Relaxed structures: MoRe3S4Te4

One point defect at a time was put into MoRe3S4Te4: S vacancy (next to 1 Mo and 2 Re); Mo-on-Te antisite (next to 3 Re). The perfect cell has 24 atoms. Its lattice was held, and the atoms relaxed.

A neutral S vacancy (next to 1 Mo and 2 Re) in MoRe3S4Te4 (R3m), 24-atom cell, relaxed in PBE (VASP):
23
Lattice="-7.1709 0 0 -3.5855 -6.2102 0 3.5855 -2.0701 11.9367" pbc="T T T"
Re -9.371 -5.399 0.597
Re -4.99 -5.399 0.592
Re -7.181 -1.606 0.597
Te -7.163 -6.167 2.217
Te -5.412 -3.133 2.217
Te -1.759 -3.125 2.236
S -3.604 -6.2 2.303
Mo -7.104 -4.179 4.295
S -1.828 -5.235 5.185
S 0.034 -2.01 5.185
Te -3.579 -2.074 5.299
Re -7.161 -5.731 6.539
Re -5.788 -3.353 6.539
Re -1.387 -3.339 6.529
Te -5.423 -7.248 8.093
Te -3.605 -4.1 8.093
Te -1.803 -7.239 8.176
S 0.02 -4.152 8.25
Mo -3.6 -2.062 10.224
S -0.006 -6.131 11.196
S -1.74 -3.135 11.192
S 1.721 -3.139 11.196
Te -3.599 -6.203 11.272

A neutral Mo-on-Te antisite (next to 3 Re) in MoRe3S4Te4 (R3m), 24-atom cell, relaxed in PBE (VASP):
{"group": "R3m", "cell": {"a": 7.171, "c": 35.81}, "sites": [["Mo", "3a", 0, 0, 0.0482], ["Mo", "3a", 0, 0, 0.5484], ["Mo", "3a", 0, 0, 0.6696], ["Re", "9b", 0.2017, 0.4035, 0.6519], ["Re", "9b", 0.2037, 0.4074, 0.1503], ["S", "3a", 0, 0, 0.4362], ["S", "3a", 0, 0, 0.9383], ["S", "9b", 0.1726, 0.3451, 0.5211], ["S", "9b", 0.1737, 0.3474, 0.0223], ["Te", "3a", 0, 0, 0.1854], ["Te", "9b", 0.1684, 0.3368, 0.7712], ["Te", "9b", 0.172, 0.3439, 0.2746]]}
